Cubic Y4C3 from first principles

This crystal was modelled from Sc4C3 (I-43d) by replacing Sc by Y.

How was it computed?
The geometry is from r2SCAN (our DFT code, 500 eV cutoff) under symmetry constraints. Single-point runs followed with the hybrid HSE06 (VASP). Values from PBEsol (our DFT code) follow a separate relaxation.

Computing times, on virtual CPUs of a shared AMD EPYC server
Method | k-points | One run
r2SCAN (our DFT code) | 6×6×6 | 44 s on 1 CPU
r2SCAN (GPAW) | 6×6×6 | not given
PBEsol (our DFT code) | 6×6×6 | 24 s on 1 CPU
SCAN (VASP) | 6×6×6 | not given
HSE06 (VASP) | 3×3×3 | not given
HISS (our DFT code) | 3×3×3 | 70 s on 1 CPU
One run is the wall time to compute the 14-atom cell from scratch, at fixed geometry with those k-points, plus any analysis of its bands, orbitals and charges, which differs between methods. Semilocal runs correct the energies, forces and stresses of HISS (our DFT code) for a coarse k-mesh, and a single run's time leaves them out.

A machine-learned potential finds that this structure, once disturbed, distorts and gains at least 8 meV per atom. The formation energy's elemental references include diamond-cubic C.

Where are the atoms?
The crystal is cubic (I-43d). Its primitive cell in fractional coordinates:
a, b, c = 6.822, 6.822, 6.822 Å; α, β, γ = 109.47°, 109.47°, 109.47°
C 0.375 0.625 0.75
C 0.625 0.75 0.375
C 0.125 0.875 0.25
C 0.875 0.25 0.125
C 0.25 0.125 0.875
C 0.75 0.375 0.625
Y 0.0898 0.5 0
Y 0 0.5898 0.5
Y 0.4102 0.4102 0.4102
Y 0.5 0 0.5898
Y 0 0.0898 0.5
Y 0.5898 0.5 0
Y 0.5 0 0.0898
Y 0.9102 0.9102 0.9102

What does the calculation predict?
Band gap (eV): r2SCAN gives 0.79, HSE06 gives 1.16, PBEsol gives 0.34
Formation energy (eV/atom): r2SCAN gives −0.459, PBEsol gives −0.298
Volume per atom (Å³): r2SCAN gives 17.46, PBEsol gives 16.83
Bulk modulus (GPa): PBEsol gives 86

In r2SCAN the gap is direct; the valence edge is mainly C p; the conduction edge is mainly Y d. The hybrid HISS in our DFT code disagrees on the band gap, giving 1.46 eV.

What is known of its stability?
At 0 K, r2SCAN finds no imaginary vibration at the zone centre.